TiPd2PtSi3Ge (Pm)

This crystal was modelled from TiPt3Si3Ge (Pm; itself made from PtSi by substitution) by replacing 66.7% of the Pt by Pd in an ordered pattern.

PBEsol: plane-wave DFT (VASP), gave the structure
PET-OMAD-S: machine-learned potential, relaxed for itself

Computing times, on virtual CPUs of a shared server
Method | k-points | One run
PBEsol (VASP) | 7×10×6 | 3.3 min on 2 CPUs
PET-OMAD-S | n/a | under 1 s on 1 CPU
One run is the wall time to compute the 8-atom cell from scratch, at fixed geometry with those k-points, plus any analysis of its bands, orbitals and charges, which differs between methods.

The density of states is a broadened average over interpolated bands, and can be 20% or more from the value at the Fermi level itself.

{"space_group": "Pm (No. 6)", "abc_angstrom": [5.83, 3.2, 6.462], "angles": [90, 90.44, 90], "sites": [["Si", "1a", 0.6827, 0, 0.0496], ["Si", "1b", 0.3266, 0.5, 0.9387], ["Si", "1a", 0.1734, 0, 0.445], ["Ti", "1b", 0.4918, 0.5, 0.3031], ["Ge", "1b", 0.8162, 0.5, 0.5653], ["Pd", "1a", 0.4928, 0, 0.6901], ["Pt", "1a", 0.0127, 0, 0.8145], ["Pd", "1b", 0.0039, 0.5, 0.1937]]}

At 0 K, PET-OMAD-S finds no imaginary vibration in a supercell of 16 atoms.

Formation energy (eV/atom): PBEsol gives −0.539, PET-OMAD-S gives −0.549
Volume per atom (Å³): PBEsol gives 15.07, PET-OMAD-S gives 15.13
Bulk modulus (GPa): PET-OMAD-S gives 147
Density of states within 0.4 eV of E_F (states/eV per atom): PBEsol gives 0.53

It has no band gap in PBEsol, and the states at the Fermi level are mainly Ti d and Pd d.